Mo2NbGe2 (P4/mbm)

This crystal was built from Ti2NbGe2 (P4/mbm) by replacing Ti by Hf, then replacing Hf by Mo.

Method
We optimised the atoms and lattice with plane-wave r2SCAN in our DFT code, keeping the symmetry. We then ran the hybrid HSE06 (our DFT code) on the result. For comparison we relaxed it with PBEsol (our DFT code) and the machine-learned potential SevenNet-l3i5.

Computing times, on virtual CPUs of a shared AMD EPYC server
Method | k-points | One run
r2SCAN (our DFT code) | 4×4×8 | 37 s on 1 CPU
r2SCAN (VASP) | 4×4×8 | not given
PBEsol (our DFT code) | 4×4×8 | 22 s on 1 CPU
MS1 (VASP) | 4×4×8 | not given
revTPSS (VASP) | 4×4×8 | not given
HSE06 (our DFT code) | 4×4×8 | 82 s on 4 CPUs
SevenNet-l3i5 | n/a | under 1 s on 1 CPU
One run is the wall time to compute the 10-atom cell from scratch, at fixed geometry with those k-points, plus any analysis of its bands, orbitals and charges, which differs between methods.

A machine-learned potential finds that this structure, once disturbed, distorts and gains at least 9 meV per atom. HSE06 tends to make a metal's bands too wide and its moments too large, so a GGA is often nearer to measurement. The density of states is a broadened average over interpolated bands, and can be 20% or more from the value at the Fermi level itself.

Structure
The crystal is tetragonal (P4/mbm). Its primitive cell in POSCAR format:
Mo2NbGe2
1.0
6.9447 0 0
0 6.9447 0
0 0 3.2639
Mo Ge Nb
4 4 2
Direct
0.1532 0.6532 0
0.8468 0.3468 0
0.3468 0.1532 0
0.6532 0.8468 0
0.3585 0.8585 0.5
0.6415 0.1415 0.5
0.1415 0.3585 0.5
0.8585 0.6415 0.5
0 0 0.5
0.5 0.5 0.5

Properties
Formation energy (eV/atom): r2SCAN gives −0.078, PBEsol gives −0.143, SevenNet-l3i5 gives −0.165
Volume per atom (Å³): r2SCAN gives 15.74, PBEsol gives 15.48, SevenNet-l3i5 gives 16.30
Bulk modulus (GPa): PBEsol gives 209, SevenNet-l3i5 gives 178
Density of states at E_F (states/eV per atom): r2SCAN gives 0.80, HSE06 gives 0.64, PBEsol gives 0.84
Highest phonon at Γ (cm⁻¹): PBEsol gives 297, SevenNet-l3i5 gives 240

It has no band gap in r2SCAN, and the states at the Fermi level are mainly Mo d and Nb d. It has none in HSE06 either. With 6×6×10 k-points in place of 4×4×8, r2SCAN gives a density of states at E_F of 0.72 states/eV per atom.

Stability
At 0 K, PBEsol finds it unstable, with imaginary vibration at the zone centre (down to 66i cm⁻¹).